Relaxed structures: Pd12CuSn6

One point defect at a time was put into Pd12CuSn6: Sn vacancy; N interstitial. The perfect cell has 38 atoms. Its lattice was held, and the atoms relaxed.

Pd12CuSn6 (R-3), relaxed in r2SCAN:
{"group": "R-3", "cell": {"a": 11.82, "c": 8.166}, "sites": [["Cu", "3a", 0, 0, 0], ["Pd", "18f", 0.0317, 0.2307, 0.0764], ["Pd", "18f", 0.0597, 0.2398, 0.4245], ["Sn", "18f", 0.0405, 0.2048, 0.7449]]}

Pd12CuSn6 (R-3), relaxed in PBEsol:
{"group": "R-3", "cell": {"a": 11.725, "c": 8.12}, "sites": [["Cu", "3a", 0, 0, 0], ["Pd", "18f", 0.0335, 0.2321, 0.0759], ["Pd", "18f", 0.0603, 0.2404, 0.4247], ["Sn", "18f", 0.0412, 0.2039, 0.7449]]}

A neutral Sn vacancy in Pd12CuSn6 (R-3), 38-atom cell, relaxed in r2SCAN:
37
Lattice="0 6.824 5.4439 5.9098 3.412 -5.4439 -5.9098 3.412 -5.4439" pbc="T T T"
Cu 0.032 6.834 -10.834
Pd 0.619 9.211 -7.522
Pd 1.788 5.01 -7.417
Pd -2.581 6.168 -7.366
Pd -1.819 8.652 -6.389
Pd 2.518 7.454 -6.221
Pd -0.639 4.486 -6.09
Pd 4.35 5.395 -6
Pd -0.964 11.243 -6.014
Pd -4.882 5.824 -4.884
Sn 0.742 8.933 -4.895
Pd 3.44 3.031 -4.761
Sn 1.69 5.102 -4.764
Sn -2.133 6.483 -4.807
Pd 1.56 11.59 -4.786
Pd -1.526 8.869 -3.456
Sn -3.807 3.865 -3.379
Pd 2.495 7.198 -3.356
Pd -1.073 4.468 -3.298
Sn -0.738 11.601 -3.289
Cu -0.029 6.822 -2.695
Sn 0.667 2.065 -2.094
Pd 1.513 4.779 -2.106
Pd -2.596 6.56 -2.103
Sn -4.512 8.516 -2.068
Pd 0.961 9.223 -2.14
Sn 3.729 9.816 -2.045
Sn 2.214 7.233 -0.664
Sn -1.41 8.552 -0.691
Sn -0.724 4.649 -0.582
Pd -3.319 10.503 -0.609
Pd 1.757 5.001 0.746
Pd -2.446 6.217 0.743
Pd 0.742 9.306 0.732
Pd -1.774 8.665 1.949
Pd -0.761 4.323 2.034
Pd 2.452 7.416 1.995

A neutral Sn vacancy in Pd12CuSn6 (R-3), 38-atom cell, relaxed in PBEsol:
37
Lattice="0 6.7696 5.4132 5.8626 3.3848 -5.4132 -5.8626 3.3848 -5.4132" pbc="T T T"
Pd 0.605 9.127 -7.488
Pd 1.789 4.967 -7.366
Pd -2.561 6.118 -7.329
Pd -1.816 8.595 -6.362
Pd 2.484 7.397 -6.173
Pd -0.631 4.431 -6.076
Pd -0.941 11.147 -5.993
Pd 4.306 5.377 -5.921
Cu -5.831 3.401 -5.367
Pd -4.837 5.785 -4.85
Sn 0.707 8.857 -4.871
Sn -2.095 6.43 -4.788
Pd 1.563 11.507 -4.758
Pd 3.404 2.994 -4.736
Sn 1.662 5.07 -4.73
Sn -3.767 3.833 -3.357
Pd -1.546 8.795 -3.421
Pd -1.028 4.423 -3.302
Pd 2.496 7.141 -3.317
Sn -0.725 11.514 -3.283
Cu -0.024 6.771 -2.691
Sn 0.647 2.043 -2.073
Pd 1.516 4.741 -2.088
Pd -2.582 6.47 -2.098
Sn -4.477 8.452 -2.057
Pd 0.945 9.164 -2.144
Sn 3.72 9.739 -2.029
Sn -1.404 8.454 -0.681
Sn -0.72 4.647 -0.598
Sn 2.177 7.196 -0.648
Pd -3.281 10.433 -0.603
Pd 1.748 4.965 0.739
Pd 0.729 9.23 0.728
Pd -2.442 6.16 0.753
Pd -1.76 8.597 1.949
Pd -0.748 4.258 1.996
Pd 2.427 7.362 1.992

A neutral N interstitial in Pd12CuSn6 (R-3), 38-atom cell, relaxed in r2SCAN:
{"group": "R3", "cell": {"a": 11.82, "c": 16.332}, "sites": [["Cu", "3a", 0, 0, 0.0095], ["Cu", "3a", 0, 0, 0.4946], ["N", "3a", 0, 0, 0.8871], ["Pd", "9b", 0.0234, 0.2407, 0.9647], ["Pd", "9b", 0.0326, 0.2318, 0.4594], ["Pd", "9b", 0.0628, 0.2358, 0.2845], ["Pd", "9b", 0.0651, 0.2515, 0.7808], ["Pd", "9b", 0.1256, 0.6912, 0.6968], ["Pd", "9b", 0.1349, 0.6993, 0.2018], ["Pd", "9b", 0.1496, 0.7294, 0.8765], ["Pd", "9b", 0.1541, 0.7284, 0.3755], ["Sn", "9b", 0.0386, 0.1976, 0.6235], ["Sn", "9b", 0.0403, 0.1978, 0.1256], ["Sn", "9b", 0.1736, 0.7106, 0.0362], ["Sn", "9b", 0.1785, 0.7084, 0.5331]]}

A neutral N interstitial in Pd12CuSn6 (R-3), 38-atom cell, relaxed in PBEsol:
{"group": "R3", "cell": {"a": 11.725, "c": 16.239}, "sites": [["Cu", "3a", 0, 0, 0.0081], ["Cu", "3a", 0, 0, 0.4951], ["N", "3a", 0, 0, 0.8858], ["Pd", "9b", 0.0262, 0.2402, 0.964], ["Pd", "9b", 0.0345, 0.2332, 0.4598], ["Pd", "9b", 0.0627, 0.237, 0.2844], ["Pd", "9b", 0.0654, 0.251, 0.7814], ["Pd", "9b", 0.1265, 0.6934, 0.6974], ["Pd", "9b", 0.1353, 0.7012, 0.2014], ["Pd", "9b", 0.1505, 0.729, 0.8766], ["Pd", "9b", 0.1542, 0.729, 0.3753], ["Sn", "9b", 0.0401, 0.1982, 0.6238], ["Sn", "9b", 0.0409, 0.1981, 0.1254], ["Sn", "9b", 0.1747, 0.7107, 0.0363], ["Sn", "9b", 0.1766, 0.7093, 0.5333]]}
